Relaxed structures: HfVMoN3

In HfVMoN3 at 4.5 GPa, every Mo atom was replaced by Cr, Ru or W. Each began in the structure of HfVMoN3, and the atoms and the lattice relaxed at 4.5 GPa within its symmetry.

HfVCrN3 (P3m1), at 4.5 GPa, spin-polarized, relaxed in PBE (VASP) (doubtful: the cell's symmetry or starting geometry may have kept it from a lower structure):
{"group": "P3m1", "cell": {"a": 3.054, "c": 7.169}, "sites": [["Cr", "1c", "2/3", "1/3", 0.6817], ["Hf", "1b", "1/3", "2/3", 0.3324], ["N", "1a", 0, 0, 0.5146], ["N", "1b", "1/3", "2/3", 0.8262], ["N", "1c", "2/3", "1/3", 0.1503], ["V", "1a", 0, 0, 0.9948]]}

HfVRuN3 (P3m1), at 4.5 GPa, relaxed in PBE (VASP) (doubtful: the cell's symmetry or starting geometry may have kept it from a lower structure):
{"group": "P3m1", "cell": {"a": 3.139, "c": 7.033}, "sites": [["Hf", "1b", "1/3", "2/3", 0.3353], ["N", "1a", 0, 0, 0.5209], ["N", "1b", "1/3", "2/3", 0.8436], ["N", "1c", "2/3", "1/3", 0.1582], ["Ru", "1c", "2/3", "1/3", 0.6551], ["V", "1a", 0, 0, 0.9869]]}

HfVWN3 (P3m1), at 4.5 GPa, relaxed in PBE (VASP) (doubtful: the cell's symmetry or starting geometry may have kept it from a lower structure):
{"group": "P3m1", "cell": {"a": 3.04, "c": 7.576}, "sites": [["Hf", "1b", "1/3", "2/3", 0.3238], ["N", "1a", 0, 0, 0.5014], ["N", "1b", "1/3", "2/3", 0.8418], ["N", "1c", "2/3", "1/3", 0.1514], ["V", "1a", 0, 0, 0.0088], ["W", "1c", "2/3", "1/3", 0.6727]]}
